Relaxed structures: ScB4As5

In ScB4As5, every Sc atom was replaced by In or Sb. Each began in the structure of ScB4As5, and the atoms and the lattice relaxed within its symmetry.

ScB4As5 (R3m), unstable to distortion according to a learned potential, relaxed in r2SCAN (VASP):
{"group": "R3m", "cell": {"a": 3.378, "c": 47.32}, "sites": [["As", "3a", 0, 0, 0.0404], ["As", "3a", 0, 0, 0.2566], ["As", "3a", 0, 0, 0.4316], ["As", "3a", 0, 0, 0.6485], ["As", "3a", 0, 0, 0.8641], ["B", "3a", 0, 0, 0.2129], ["B", "3a", 0, 0, 0.3886], ["B", "3a", 0, 0, 0.6047], ["B", "3a", 0, 0, 0.9966], ["Sc", "3a", 0, 0, 0.8059]]}

InB4As5 (R3m), unstable to distortion according to a learned potential, relaxed in PBEsol (VASP):
{"group": "R3m", "cell": {"a": 3.32, "c": 51.145}, "sites": [["As", "3a", 0, 0, 0.0344], ["As", "3a", 0, 0, 0.2589], ["As", "3a", 0, 0, 0.4219], ["As", "3a", 0, 0, 0.6467], ["As", "3a", 0, 0, 0.871], ["B", "3a", 0, 0, 0.2187], ["B", "3a", 0, 0, 0.3819], ["B", "3a", 0, 0, 0.6064], ["B", "3a", 0, 0, 0.9939], ["In", "3a", 0, 0, 0.8162]]}

InB4As5 (R3m), unstable to distortion according to a learned potential, relaxed in r2SCAN (VASP):
{"group": "R3m", "cell": {"a": 3.328, "c": 52.289}, "sites": [["As", "3a", 0, 0, 0.0328], ["As", "3a", 0, 0, 0.2596], ["As", "3a", 0, 0, 0.4191], ["As", "3a", 0, 0, 0.6462], ["As", "3a", 0, 0, 0.8728], ["B", "3a", 0, 0, 0.2202], ["B", "3a", 0, 0, 0.3801], ["B", "3a", 0, 0, 0.6067], ["B", "3a", 0, 0, 0.9932], ["In", "3a", 0, 0, 0.8194]]}

SbB4As5 (R3m), unstable to distortion according to a learned potential, relaxed in r2SCAN (VASP):
{"group": "R3m", "cell": {"a": 3.35, "c": 50.668}, "sites": [["As", "3a", 0, 0, 0.0346], ["As", "3a", 0, 0, 0.2587], ["As", "3a", 0, 0, 0.4225], ["As", "3a", 0, 0, 0.6466], ["As", "3a", 0, 0, 0.8706], ["B", "3a", 0, 0, 0.2177], ["B", "3a", 0, 0, 0.3822], ["B", "3a", 0, 0, 0.6057], ["B", "3a", 0, 0, 0.9937], ["Sb", "3a", 0, 0, 0.8176]]}
